Relaxed structures: Cd3Hg2Se2Te3

In Cd3Hg2Se2Te3, a fraction x of the Cd atoms was replaced by Zn. Every composition used one cell of 10 atoms with 3 of these sites, and the atoms and the lattice relaxed.

Cd3Hg2Se2Te3 (Cm), relaxed in HSE06 (VASP):
{"group": "Cm", "cell": {"a": 15.027, "b": 4.536, "c": 11.087, "beta": 119.66}, "sites": [["Cd", "2a", 0.0136, 0, 0.0153], ["Cd", "2a", 0.2008, 0, 0.8106], ["Cd", "2a", 0.3945, 0, 0.5989], ["Hg", "2a", 0.09, 0.5, 0.3895], ["Hg", "2a", 0.3028, 0.5, 0.189], ["Se", "2a", 0.2041, 0, 0.0531], ["Se", "2a", 0.4984, 0.5, 0.2463], ["Te", "2a", 0.0979, 0.5, 0.6493], ["Te", "2a", 0.2931, 0.5, 0.4378], ["Te", "2a", 0.4049, 0, 0.8601]]}

Cd3Hg2Se2Te3 (Cm), relaxed in PBEsol (VASP):
{"group": "Cm", "cell": {"a": 14.896, "b": 4.503, "c": 10.984, "beta": 119.78}, "sites": [["Cd", "2a", 0.0135, 0, 0.0149], ["Cd", "2a", 0.2003, 0, 0.8104], ["Cd", "2a", 0.3946, 0, 0.5998], ["Hg", "2a", 0.0901, 0.5, 0.3891], ["Hg", "2a", 0.3027, 0.5, 0.1882], ["Se", "2a", 0.2037, 0, 0.0529], ["Se", "2a", 0.4987, 0.5, 0.246], ["Te", "2a", 0.0979, 0.5, 0.6497], ["Te", "2a", 0.294, 0.5, 0.4386], ["Te", "2a", 0.4045, 0, 0.8605]]}

ZnCd2Hg2Se2Te3 (Cm), relaxed in PBEsol (VASP):
{"group": "Cm", "cell": {"a": 14.601, "b": 4.435, "c": 10.83, "beta": 119.18}, "sites": [["Cd", "2a", 0.2035, 0, 0.8133], ["Cd", "2a", 0.3991, 0, 0.6112], ["Hg", "2a", 0.088, 0.5, 0.3784], ["Hg", "2a", 0.2973, 0.5, 0.1838], ["Se", "2a", 0.1911, 0, 0.0491], ["Se", "2a", 0.4947, 0.5, 0.2302], ["Te", "2a", 0.1014, 0.5, 0.6464], ["Te", "2a", 0.2982, 0.5, 0.4436], ["Te", "2a", 0.4152, 0, 0.8789], ["Zn", "2a", 0.0114, 0, 0.0149]]}

ZnCd2Hg2Se2Te3 (Cm), relaxed in r2SCAN (VASP):
{"group": "Cm", "cell": {"a": 14.717, "b": 4.474, "c": 10.919, "beta": 119.13}, "sites": [["Cd", "2a", 0.2038, 0, 0.8138], ["Cd", "2a", 0.399, 0, 0.6111], ["Hg", "2a", 0.0877, 0.5, 0.3783], ["Hg", "2a", 0.2974, 0.5, 0.1842], ["Se", "2a", 0.1907, 0, 0.0491], ["Se", "2a", 0.4946, 0.5, 0.2294], ["Te", "2a", 0.1016, 0.5, 0.6468], ["Te", "2a", 0.2979, 0.5, 0.4434], ["Te", "2a", 0.4156, 0, 0.8792], ["Zn", "2a", 0.0116, 0, 0.0148]]}

Zn2CdHg2Se2Te3 (Cm), relaxed in PBEsol (VASP):
{"group": "Cm", "cell": {"a": 14.456, "b": 4.372, "c": 10.668, "beta": 119.32}, "sites": [["Cd", "2a", 0.2985, 0.5, 0.1885], ["Hg", "2a", 0.1993, 0, 0.805], ["Hg", "2a", 0.4081, 0, 0.6188], ["Se", "2a", 0.0041, 0, 0.773], ["Se", "2a", 0.3071, 0.5, 0.9471], ["Te", "2a", 0.0887, 0.5, 0.1377], ["Te", "2a", 0.1926, 0, 0.538], ["Te", "2a", 0.4095, 0, 0.3567], ["Zn", "2a", 0.101, 0.5, 0.3914], ["Zn", "2a", 0.4911, 0.5, 0.9938]]}

Zn2CdHg2Se2Te3 (Cm), relaxed in r2SCAN (VASP):
{"group": "Cm", "cell": {"a": 14.575, "b": 4.404, "c": 10.752, "beta": 119.29}, "sites": [["Cd", "2a", 0.202, 0, 0.8121], ["Hg", "2a", 0.0918, 0.5, 0.381], ["Hg", "2a", 0.3006, 0.5, 0.1956], ["Se", "2a", 0.1923, 0, 0.0527], ["Se", "2a", 0.4956, 0.5, 0.2261], ["Te", "2a", 0.0906, 0.5, 0.6433], ["Te", "2a", 0.3073, 0.5, 0.4624], ["Te", "2a", 0.4116, 0, 0.8619], ["Zn", "2a", 0.0088, 0, 0.0065], ["Zn", "2a", 0.3995, 0, 0.6084]]}

Zn3Hg2Se2Te3 (Cm), relaxed in PBEsol (VASP):
{"group": "Cm", "cell": {"a": 14.228, "b": 4.313, "c": 10.51, "beta": 119.08}, "sites": [["Hg", "2a", 0.0957, 0.5, 0.393], ["Hg", "2a", 0.2985, 0.5, 0.1848], ["Se", "2a", 0.1887, 0, 0.0362], ["Se", "2a", 0.4997, 0.5, 0.2314], ["Te", "2a", 0.1011, 0.5, 0.6626], ["Te", "2a", 0.311, 0.5, 0.459], ["Te", "2a", 0.3996, 0, 0.8591], ["Zn", "2a", 0.0048, 0, 0.002], ["Zn", "2a", 0.199, 0, 0.8107], ["Zn", "2a", 0.4018, 0, 0.6112]]}

Zn3Hg2Se2Te3 (Cm), relaxed in r2SCAN (VASP):
{"group": "Cm", "cell": {"a": 14.327, "b": 4.342, "c": 10.589, "beta": 119.01}, "sites": [["Hg", "2a", 0.0956, 0.5, 0.3937], ["Hg", "2a", 0.2986, 0.5, 0.1848], ["Se", "2a", 0.1883, 0, 0.0353], ["Se", "2a", 0.4998, 0.5, 0.2308], ["Te", "2a", 0.101, 0.5, 0.6631], ["Te", "2a", 0.3109, 0.5, 0.4589], ["Te", "2a", 0.3998, 0, 0.859], ["Zn", "2a", 0.0052, 0, 0.0026], ["Zn", "2a", 0.1993, 0, 0.8108], ["Zn", "2a", 0.4016, 0, 0.611]]}
